Crystal record: Ru2Ni (P4/nmm)

This crystal was modelled from Fe2Ni (Cmme; itself made from Fe by substitution) by replacing Fe by Ru.

How was it computed?
The geometry is from PBEsol (Quantum ESPRESSO, 45 Ry cutoff) under symmetry constraints. Values from the machine-learned potential MACE-MPA-0 follow a separate relaxation.

Computing times, on virtual CPUs of a shared Intel Xeon server
Method | k-points | One run
PBEsol (Quantum ESPRESSO) | 15×15×3 | 77 s on 8 CPUs
r2SCAN (VASP) | 15×15×3 | not given
MACE-MPA-0 | n/a | under 1 s on 1 CPU
One run is the wall time to compute the 6-atom cell from scratch, at fixed geometry with those k-points, plus any analysis of its bands, orbitals and charges, which differs between methods.

The cell's proportions changed by 41% as it relaxed. The properties listed below are for a state with no moment on Ni. The density of states is a broadened average over interpolated bands, and can be 20% or more from the value at the Fermi level itself.

Where are the atoms?
The crystal is tetragonal (P4/nmm). Its primitive cell in POSCAR format:
Ru2Ni
1.0
1.8601 -1.8601 0
1.8601 1.8601 0
0 0 10.7853
Ru Ni
4 2
Direct
0.75 0.25 0.9095
0.25 0.75 0.7374
0.75 0.25 0.2626
0.25 0.75 0.0905
0.75 0.25 0.5753
0.25 0.75 0.4247

What does the calculation predict?
Formation energy (eV/atom): PBEsol gives 0.120, MACE-MPA-0 gives 0.115
Volume per atom (Å³): PBEsol gives 12.44, MACE-MPA-0 gives 13.08
Bulk modulus (GPa): MACE-MPA-0 gives 273
Density of states at E_F (states/eV per atom): PBEsol gives 1.23

It has no band gap in PBEsol, and the states at the Fermi level are mainly Ru d and Ni d.

What is known of its stability?
At 0 K, MACE-MPA-0 finds no imaginary vibration at the zone centre. In PBEsol it is unstable against its elements.